Cubic MgTiAuAg from first principles

The starting structure is a calculated one from the Open Quantum Materials Database.

How was it computed?
We optimised the atoms and lattice with plane-wave r2SCAN in our DFT code, keeping the symmetry. We then ran the hybrid HSE06 (our DFT code) on the result. For comparison we relaxed it with PBEsol (our DFT code) and the machine-learned potential MACE-MPA-0.

Computing times, on virtual CPUs of a shared AMD EPYC server
Method | k-points | One run
r2SCAN (our DFT code) | 11×11×11 | 39 s on 1 CPU
r2SCAN (VASP) | 11×11×11 | not given
PBEsol (our DFT code) | 11×11×11 | 22 s on 1 CPU
r2SCAN+rVV10 (our DFT code) | 11×11×11 | 20 s on 1 CPU
HSE06 (our DFT code) | 10×10×10 | 31 s on 8 CPUs
MACE-MPA-0 | n/a | under 1 s on 1 CPU
One run is the wall time to compute the 4-atom cell from scratch, at fixed geometry with those k-points, plus any analysis of its bands, orbitals and charges, which differs between methods.

HSE06 tends to make a metal's bands too wide and its moments too large, so a GGA is often nearer to measurement. The density of states is a broadened average over interpolated bands, and can be 20% or more from the value at the Fermi level itself.

Where are the atoms?
The crystal is cubic (F-43m). Its primitive cell in POSCAR format:
MgTiAuAg
1.0
0 3.2487 3.2487
3.2487 0 3.2487
3.2487 3.2487 0
Mg Ti Ag Au
1 1 1 1
Direct
0 0 0
0.5 0.5 0.5
0.75 0.75 0.75
0.25 0.25 0.25

What is known of its stability?
At 0 K, PBEsol finds no imaginary vibration at the zone centre.

What does the calculation predict?
Property | Method and value
Formation energy (eV/atom) | r2SCAN gives −0.289, PBEsol gives −0.307, MACE-MPA-0 gives −0.280
Volume per atom (Å³) | r2SCAN gives 17.14, PBEsol gives 16.82, MACE-MPA-0 gives 17.49
Bulk modulus (GPa) | PBEsol gives 118, MACE-MPA-0 gives 95
Density of states at E_F (states/eV per atom) | r2SCAN gives 0.57, HSE06 gives 0.46, PBEsol gives 0.59
Shear modulus (GPa) | PBEsol gives 43, MACE-MPA-0 gives 38
Debye temperature from elasticity (K) | PBEsol gives 280, MACE-MPA-0 gives 263
Highest phonon at Γ (cm⁻¹) | PBEsol gives 264, MACE-MPA-0 gives 245

It has no band gap in r2SCAN, and the states at the Fermi level are mainly Ti d. It has none in HSE06 either. The force field EAM disagrees on the shear modulus, giving 22 GPa.